Relaxed structures: BaMg2Au2

In BaMg2Au2, every Au atom was replaced by Cu, Ag or In. Each began in the structure of BaMg2Au2, and the atoms and the lattice relaxed within its symmetry.

BaMg2Au2 (I4/mmm), relaxed in HSE12s (our DFT code):
{"group": "I4/mmm", "cell": {"a": 4.484, "c": 12.813}, "sites": [["Au", "4e", 0, 0, 0.3809], ["Ba", "2a", 0, 0, 0], ["Mg", "4d", 0, 0.5, 0.25]]}

BaMg2Au2 (I4/mmm), relaxed in LDA (SIESTA):
{"group": "I4/mmm", "cell": {"a": 4.373, "c": 12.309}, "sites": [["Au", "4e", 0, 0, 0.3841], ["Ba", "2a", 0, 0, 0], ["Mg", "4d", 0, 0.5, 0.25]]}

BaMg2Cu2 (I4/mmm), relaxed in HSE12s (our DFT code):
{"group": "I4/mmm", "cell": {"a": 4.523, "c": 12.172}, "sites": [["Ba", "2a", 0, 0, 0], ["Cu", "4e", 0, 0, 0.3887], ["Mg", "4d", 0, 0.5, 0.25]]}

BaMg2Cu2 (I4/mmm), relaxed in LDA (SIESTA):
{"group": "I4/mmm", "cell": {"a": 4.313, "c": 11.598}, "sites": [["Ba", "2a", 0, 0, 0], ["Cu", "4e", 0, 0, 0.3927], ["Mg", "4d", 0, 0.5, 0.25]]}

BaMg2Ag2 (I4/mmm), relaxed in PBEsol (our DFT code):
{"group": "I4/mmm", "cell": {"a": 4.483, "c": 12.73}, "sites": [["Ag", "4e", 0, 0, 0.387], ["Ba", "2a", 0, 0, 0], ["Mg", "4d", 0, 0.5, 0.25]]}

BaMg2Ag2 (I4/mmm), relaxed in HSE12s (our DFT code):
{"group": "I4/mmm", "cell": {"a": 4.659, "c": 12.712}, "sites": [["Ag", "4e", 0, 0, 0.3838], ["Ba", "2a", 0, 0, 0], ["Mg", "4d", 0, 0.5, 0.25]]}

BaMg2Ag2 (I4/mmm), relaxed in HSE06 (our DFT code):
{"group": "I4/mmm", "cell": {"a": 4.645, "c": 12.681}, "sites": [["Ag", "4e", 0, 0, 0.3838], ["Ba", "2a", 0, 0, 0], ["Mg", "4d", 0, 0.5, 0.25]]}

BaMg2Ag2 (I4/mmm), relaxed in LDA (SIESTA):
{"group": "I4/mmm", "cell": {"a": 4.427, "c": 12.367}, "sites": [["Ag", "4e", 0, 0, 0.3865], ["Ba", "2a", 0, 0, 0], ["Mg", "4d", 0, 0.5, 0.25]]}

BaMg2In2 (I4/mmm), relaxed in r2SCAN (our DFT code):
{"group": "I4/mmm", "cell": {"a": 4.892, "c": 12.502}, "sites": [["Ba", "2a", 0, 0, 0], ["In", "4e", 0, 0, 0.3845], ["Mg", "4d", 0, 0.5, 0.25]]}

BaMg2In2 (I4/mmm), relaxed in PBEsol (our DFT code):
{"group": "I4/mmm", "cell": {"a": 4.831, "c": 12.41}, "sites": [["Ba", "2a", 0, 0, 0], ["In", "4e", 0, 0, 0.3854], ["Mg", "4d", 0, 0.5, 0.25]]}

BaMg2In2 (I4/mmm), relaxed in HSE12s (our DFT code):
{"group": "I4/mmm", "cell": {"a": 4.91, "c": 12.535}, "sites": [["Ba", "2a", 0, 0, 0], ["In", "4e", 0, 0, 0.3856], ["Mg", "4d", 0, 0.5, 0.25]]}

BaMg2In2 (I4/mmm), relaxed in HSE06 (our DFT code):
{"group": "I4/mmm", "cell": {"a": 4.903, "c": 12.524}, "sites": [["Ba", "2a", 0, 0, 0], ["In", "4e", 0, 0, 0.3856], ["Mg", "4d", 0, 0.5, 0.25]]}

BaMg2In2 (I4/mmm), relaxed in LDA (SIESTA):
{"group": "I4/mmm", "cell": {"a": 4.757, "c": 12.346}, "sites": [["Ba", "2a", 0, 0, 0], ["In", "4e", 0, 0, 0.3862], ["Mg", "4d", 0, 0.5, 0.25]]}

BaMg2In2 (I4/mmm), held on the lattice of BaMg2Au2, relaxed in r2SCAN (our DFT code):
{"group": "I4/mmm", "cell": {"a": 4.463, "c": 12.671}, "sites": [["Ba", "2a", 0, 0, 0], ["In", "4e", 0, 0, 0.388], ["Mg", "4d", 0, 0.5, 0.25]]}

BaMg2In2 (I4/mmm), held on the lattice of BaMg2Au2, relaxed in PBEsol (our DFT code):
{"group": "I4/mmm", "cell": {"a": 4.426, "c": 12.49}, "sites": [["Ba", "2a", 0, 0, 0], ["In", "4e", 0, 0, 0.3888], ["Mg", "4d", 0, 0.5, 0.25]]}

BaMg2In2 (I4/mmm), held on the lattice of BaMg2Au2, relaxed in HSE12s (our DFT code):
{"group": "I4/mmm", "cell": {"a": 4.484, "c": 12.813}, "sites": [["Ba", "2a", 0, 0, 0], ["In", "4e", 0, 0, 0.389], ["Mg", "4d", 0, 0.5, 0.25]]}

BaMg2In2 (I4/mmm), held on the lattice of BaMg2Au2, relaxed in HSE06 (our DFT code):
{"group": "I4/mmm", "cell": {"a": 4.477, "c": 12.795}, "sites": [["Ba", "2a", 0, 0, 0], ["In", "4e", 0, 0, 0.3889], ["Mg", "4d", 0, 0.5, 0.25]]}

BaMg2In2 (I4/mmm), held on the lattice of BaMg2Au2, relaxed in LDA (SIESTA):
{"group": "I4/mmm", "cell": {"a": 4.373, "c": 12.308}, "sites": [["Ba", "2a", 0, 0, 0], ["In", "4e", 0, 0, 0.3889], ["Mg", "4d", 0, 0.5, 0.25]]}
